Trigonal LiBiNF from first principles

LiBiNF was modelled from NaAsNCl (R3m; itself made from NaBiS2 by substitution) by replacing Cl by F, then replacing Na by Li, then replacing As by Bi.

The geometry is from PBE+D3(BJ) (VASP, 520 eV cutoff) under symmetry constraints. Single-point runs followed with the hybrid PBE0@PBE (GPAW). Values from the machine-learned potential PET-MAD-S 1.6+D3(BJ) follow a separate relaxation.

Computing times, on virtual CPUs of a shared server
Method | k-points | One run
PBE+D3(BJ) (VASP) | 10×10×10 | not given
r2SCAN+D3(BJ) (GPAW) | 10×10×10 | 9.7 min on 4 CPUs
PBE0@PBE (GPAW) | 6×6×6 | 12 min on 2 CPUs
PET-MAD-S 1.6+D3(BJ) | n/a | under 1 s on 1 CPU
One run is the wall time to compute the 4-atom cell from scratch, at fixed geometry with those k-points, plus any analysis of its bands, orbitals and charges, which differs between methods.

Spin-orbit coupling is left out of the properties listed below, though the crystal holds Bi.

Property | Method and value
Band gap (eV) | PBE+D3(BJ) gives 1.45, PBE0@PBE gives 2.94
Formation energy (eV/atom) | PBE+D3(BJ) gives −1.028, PET-MAD-S 1.6+D3(BJ) gives −1.113
Volume per atom (Å³) | PBE+D3(BJ) gives 14.42, PET-MAD-S 1.6+D3(BJ) gives 14.19
Harmonic-mean electron mass (m_e) | PBE+D3(BJ) gives 0.663
Harmonic-mean hole mass (m_e) | PBE+D3(BJ) gives 1.36
Highest TO phonon at Γ (cm⁻¹) | PBE+D3(BJ) gives 492, PET-MAD-S 1.6+D3(BJ) gives 525

In PBE+D3(BJ) the gap is indirect; the valence edge is mainly N p; the conduction edge is mainly N p and Bi p.

At 0 K, PBE+D3(BJ) finds no imaginary vibration at the zone centre, though PET-MAD-S 1.6+D3(BJ) finds it unstable against strain.

The crystal is trigonal (R3m). Its primitive cell in POSCAR format:
LiBiNF
1.0
-3.3466 0 0
1.6733 -2.8982 0
1.6733 0.9661 5.9488
N Li F Bi
1 1 1 1
Direct
0.5009 0.2505 0.7514
0.9709 0.4855 0.4564
0.5635 0.7818 0.3453
0.9646 0.9823 0.9469

Li has 3 F at 2.04 and 3 N at 2.61 Å; Bi has 3 N at 2.26 Å.